Relaxed structures: KBr

In KBr, every K atom was replaced by Rb or Cs. Each began in the structure of KBr, and the atoms and the lattice relaxed within its symmetry.

CsBr (Fm-3m), relaxed in PBE (VASP):
{"group": "Fm-3m", "cell": {"a": 7.394}, "sites": [["Br", "4b", 0, 0, 0.5], ["Cs", "4a", 0, 0, 0]]}

RbBr (Fm-3m), held on the lattice of KBr, relaxed in PBE (VASP):
{"group": "Fm-3m", "cell": {"a": 6.709}, "sites": [["Br", "4b", 0, 0, 0.5], ["Rb", "4a", 0, 0, 0]]}

RbBr (Fm-3m), held on the lattice of KBr, relaxed in r2SCAN (GPAW):
{"group": "Fm-3m", "cell": {"a": 6.586}, "sites": [["Br", "4b", 0, 0, 0.5], ["Rb", "4a", 0, 0, 0]]}
